Relaxed structures: Pt5In

In Pt5In, every In atom was replaced by Al, Ga or Sn. Each began in the structure of Pt5In, and the atoms and the lattice relaxed within its symmetry.

Pt5In (P-62m), relaxed in r2SCAN+D3(BJ) (our DFT code):
{"group": "P-62m", "cell": {"a": 4.854, "c": 4.628}, "sites": [["In", "1a", 0, 0, 0], ["Pt", "2c", "1/3", "2/3", 0], ["Pt", "3g", 0, 0.3438, 0.5]]}

Pt5In (P-62m), relaxed in r2SCAN-L (VASP):
{"group": "P-62m", "cell": {"a": 4.919, "c": 4.692}, "sites": [["In", "1a", 0, 0, 0], ["Pt", "2c", "1/3", "2/3", 0], ["Pt", "3g", 0, 0.3441, 0.5]]}

Pt5In (P-62m), relaxed in HSEsol (our DFT code):
{"group": "P-62m", "cell": {"a": 4.805, "c": 4.645}, "sites": [["In", "1a", 0, 0, 0], ["Pt", "2c", "1/3", "2/3", 0], ["Pt", "3g", 0, 0.3434, 0.5]]}

Pt5Al (P-62m), relaxed in optB86b-vdW (VASP):
{"group": "P-62m", "cell": {"a": 4.816, "c": 4.53}, "sites": [["Al", "1a", 0, 0, 0], ["Pt", "2c", "1/3", "2/3", 0], ["Pt", "3g", 0, 0.333, 0.5]]}

Pt5Al (P-62m), relaxed in r2SCAN+D3(BJ) (our DFT code):
{"group": "P-62m", "cell": {"a": 4.78, "c": 4.494}, "sites": [["Al", "1a", 0, 0, 0], ["Pt", "2c", "1/3", "2/3", 0], ["Pt", "3g", 0, 0.3326, 0.5]]}

Pt5Al (P-62m), relaxed in r2SCAN-L (VASP):
{"group": "P-62m", "cell": {"a": 4.839, "c": 4.551}, "sites": [["Al", "1a", 0, 0, 0], ["Pt", "2c", "1/3", "2/3", 0], ["Pt", "3g", 0, 0.3319, 0.5]]}

Pt5Al (P-62m), relaxed in HSE06 (our DFT code):
{"group": "P-62m", "cell": {"a": 4.8, "c": 4.488}, "sites": [["Al", "1a", 0, 0, 0], ["Pt", "2c", "1/3", "2/3", 0], ["Pt", "3g", 0, 0.3329, 0.5]]}

Pt5Ga (P-62m), relaxed in PBEsol (our DFT code):
{"group": "P-62m", "cell": {"a": 4.774, "c": 4.54}, "sites": [["Ga", "1a", 0, 0, 0], ["Pt", "2c", "1/3", "2/3", 0], ["Pt", "3g", 0, 0.3353, 0.5]]}

Pt5Ga (P-62m), relaxed in optB86b-vdW (VASP):
{"group": "P-62m", "cell": {"a": 4.81, "c": 4.575}, "sites": [["Ga", "1a", 0, 0, 0], ["Pt", "2c", "1/3", "2/3", 0], ["Pt", "3g", 0, 0.3349, 0.5]]}

Pt5Ga (P-62m), relaxed in r2SCAN+D3(BJ) (our DFT code):
{"group": "P-62m", "cell": {"a": 4.772, "c": 4.544}, "sites": [["Ga", "1a", 0, 0, 0], ["Pt", "2c", "1/3", "2/3", 0], ["Pt", "3g", 0, 0.3343, 0.5]]}

Pt5Ga (P-62m), relaxed in r2SCAN-L (VASP):
{"group": "P-62m", "cell": {"a": 4.836, "c": 4.603}, "sites": [["Ga", "1a", 0, 0, 0], ["Pt", "2c", "1/3", "2/3", 0], ["Pt", "3g", 0, 0.3342, 0.5]]}

Pt5Ga (P-62m), relaxed in HSE06 (our DFT code):
{"group": "P-62m", "cell": {"a": 4.76, "c": 4.608}, "sites": [["Ga", "1a", 0, 0, 0], ["Pt", "2c", "1/3", "2/3", 0], ["Pt", "3g", 0, 0.3351, 0.5]]}

Pt5Sn (P-62m), relaxed in PBEsol (our DFT code):
{"group": "P-62m", "cell": {"a": 4.844, "c": 4.653}, "sites": [["Pt", "2c", "1/3", "2/3", 0], ["Pt", "3g", 0, 0.3422, 0.5], ["Sn", "1a", 0, 0, 0]]}

Pt5Sn (P-62m), relaxed in optB86b-vdW (VASP):
{"group": "P-62m", "cell": {"a": 4.88, "c": 4.688}, "sites": [["Pt", "2c", "1/3", "2/3", 0], ["Pt", "3g", 0, 0.3416, 0.5], ["Sn", "1a", 0, 0, 0]]}

Pt5Sn (P-62m), relaxed in r2SCAN+D3(BJ) (our DFT code):
{"group": "P-62m", "cell": {"a": 4.837, "c": 4.669}, "sites": [["Pt", "2c", "1/3", "2/3", 0], ["Pt", "3g", 0, 0.341, 0.5], ["Sn", "1a", 0, 0, 0]]}

Pt5Sn (P-62m), relaxed in r2SCAN-L (VASP):
{"group": "P-62m", "cell": {"a": 4.905, "c": 4.722}, "sites": [["Pt", "2c", "1/3", "2/3", 0], ["Pt", "3g", 0, 0.341, 0.5], ["Sn", "1a", 0, 0, 0]]}

Pt5Sn (P-62m), relaxed in HSEsol (our DFT code):
{"group": "P-62m", "cell": {"a": 4.802, "c": 4.657}, "sites": [["Pt", "2c", "1/3", "2/3", 0], ["Pt", "3g", 0, 0.3406, 0.5], ["Sn", "1a", 0, 0, 0]]}

Pt5Sn (P-62m), relaxed in HSE06 (our DFT code):
{"group": "P-62m", "cell": {"a": 4.839, "c": 4.692}, "sites": [["Pt", "2c", "1/3", "2/3", 0], ["Pt", "3g", 0, 0.3407, 0.5], ["Sn", "1a", 0, 0, 0]]}

Pt5Sn (P-62m), relaxed in LDA (SIESTA):
{"group": "P-62m", "cell": {"a": 4.837, "c": 4.609}, "sites": [["Pt", "2c", "1/3", "2/3", 0], ["Pt", "3g", 0, 0.3447, 0.5], ["Sn", "1a", 0, 0, 0]]}

Pt5Al (P-62m), held on the lattice of Pt5In, relaxed in r2SCAN (our DFT code):
{"group": "P-62m", "cell": {"a": 4.878, "c": 4.652}, "sites": [["Al", "1a", 0, 0, 0], ["Pt", "2c", "1/3", "2/3", 0], ["Pt", "3g", 0, 0.3348, 0.5]]}

Pt5Al (P-62m), held on the lattice of Pt5In, relaxed in PBEsol (our DFT code):
{"group": "P-62m", "cell": {"a": 4.855, "c": 4.618}, "sites": [["Al", "1a", 0, 0, 0], ["Pt", "2c", "1/3", "2/3", 0], ["Pt", "3g", 0, 0.3358, 0.5]]}

Pt5Al (P-62m), held on the lattice of Pt5In, relaxed in optB86b-vdW (VASP):
{"group": "P-62m", "cell": {"a": 4.893, "c": 4.657}, "sites": [["Al", "1a", 0, 0, 0], ["Pt", "2c", "1/3", "2/3", 0], ["Pt", "3g", 0, 0.3348, 0.5]]}

Pt5Al (P-62m), held on the lattice of Pt5In, relaxed in r2SCAN+D3(BJ) (our DFT code):
{"group": "P-62m", "cell": {"a": 4.854, "c": 4.628}, "sites": [["Al", "1a", 0, 0, 0], ["Pt", "2c", "1/3", "2/3", 0], ["Pt", "3g", 0, 0.3343, 0.5]]}

Pt5Al (P-62m), held on the lattice of Pt5In, relaxed in r2SCAN-L (VASP):
{"group": "P-62m", "cell": {"a": 4.919, "c": 4.692}, "sites": [["Al", "1a", 0, 0, 0], ["Pt", "2c", "1/3", "2/3", 0], ["Pt", "3g", 0, 0.3335, 0.5]]}

Pt5Al (P-62m), held on the lattice of Pt5In, relaxed in HSE06 (our DFT code):
{"group": "P-62m", "cell": {"a": 4.842, "c": 4.689}, "sites": [["Al", "1a", 0, 0, 0], ["Pt", "2c", "1/3", "2/3", 0], ["Pt", "3g", 0, 0.3351, 0.5]]}
